Relaxed structures: HfTi4C2N3

Biaxial strain was applied to HfTi4C2N3 in the (001) plane. Positive strain is tensile. Indices refer to the conventional cell of the ordered crystal (Imm2). The atoms and the rest of the lattice relaxed, so that the only stress is the imposed one.

HfTi4C2N3 (Imm2), -2% biaxial strain in the (001) plane, relaxed in PBE (VASP):
{"group": "Imm2", "cell": {"a": 3.026, "b": 4.253, "c": 15.587}, "sites": [["C", "2b", 0, 0.5, 0.0038], ["C", "2b", 0, 0.5, 0.2008], ["Hf", "2a", 0, 0, 0.4007], ["N", "2b", 0, 0.5, 0.3999], ["N", "2b", 0, 0.5, 0.6006], ["N", "2b", 0, 0.5, 0.7956], ["Ti", "2a", 0, 0, 0.0062], ["Ti", "2a", 0, 0, 0.1968], ["Ti", "2a", 0, 0, 0.6017], ["Ti", "2a", 0, 0, 0.7939]]}

HfTi4C2N3 (Imm2), -1% biaxial strain in the (001) plane, relaxed in PBE (VASP):
{"group": "Imm2", "cell": {"a": 3.056, "b": 4.296, "c": 15.495}, "sites": [["C", "2b", 0, 0.5, 0.0037], ["C", "2b", 0, 0.5, 0.2009], ["Hf", "2a", 0, 0, 0.4006], ["N", "2b", 0, 0.5, 0.4], ["N", "2b", 0, 0.5, 0.6005], ["N", "2b", 0, 0.5, 0.7957], ["Ti", "2a", 0, 0, 0.006], ["Ti", "2a", 0, 0, 0.1967], ["Ti", "2a", 0, 0, 0.6018], ["Ti", "2a", 0, 0, 0.7941]]}

HfTi4C2N3 (Imm2), +1% biaxial strain in the (001) plane, relaxed in PBE (VASP):
{"group": "Imm2", "cell": {"a": 3.118, "b": 4.383, "c": 15.328}, "sites": [["C", "2b", 0, 0.5, 0.0035], ["C", "2b", 0, 0.5, 0.2011], ["Hf", "2a", 0, 0, 0.4005], ["N", "2b", 0, 0.5, 0.4002], ["N", "2b", 0, 0.5, 0.6003], ["N", "2b", 0, 0.5, 0.7958], ["Ti", "2a", 0, 0, 0.0057], ["Ti", "2a", 0, 0, 0.1966], ["Ti", "2a", 0, 0, 0.6019], ["Ti", "2a", 0, 0, 0.7944]]}

HfTi4C2N3 (Imm2), +2% biaxial strain in the (001) plane, relaxed in PBE (VASP):
{"group": "Imm2", "cell": {"a": 3.149, "b": 4.427, "c": 15.254}, "sites": [["C", "2b", 0, 0.5, 0.0034], ["C", "2b", 0, 0.5, 0.2011], ["Hf", "2a", 0, 0, 0.4004], ["N", "2b", 0, 0.5, 0.4003], ["N", "2b", 0, 0.5, 0.6002], ["N", "2b", 0, 0.5, 0.7959], ["Ti", "2a", 0, 0, 0.0056], ["Ti", "2a", 0, 0, 0.1965], ["Ti", "2a", 0, 0, 0.602], ["Ti", "2a", 0, 0, 0.7945]]}

HfTi4C2N3 (Imm2), +2% biaxial strain in the (001) plane, other dimensions held, relaxed in PBE (VASP):
{"group": "Imm2", "cell": {"a": 3.149, "b": 4.427, "c": 15.409}, "sites": [["C", "2b", 0, 0.5, 0.0033], ["C", "2b", 0, 0.5, 0.2011], ["Hf", "2a", 0, 0, 0.4006], ["N", "2b", 0, 0.5, 0.4002], ["N", "2b", 0, 0.5, 0.6003], ["N", "2b", 0, 0.5, 0.7961], ["Ti", "2a", 0, 0, 0.0059], ["Ti", "2a", 0, 0, 0.1965], ["Ti", "2a", 0, 0, 0.6019], ["Ti", "2a", 0, 0, 0.7941]]}
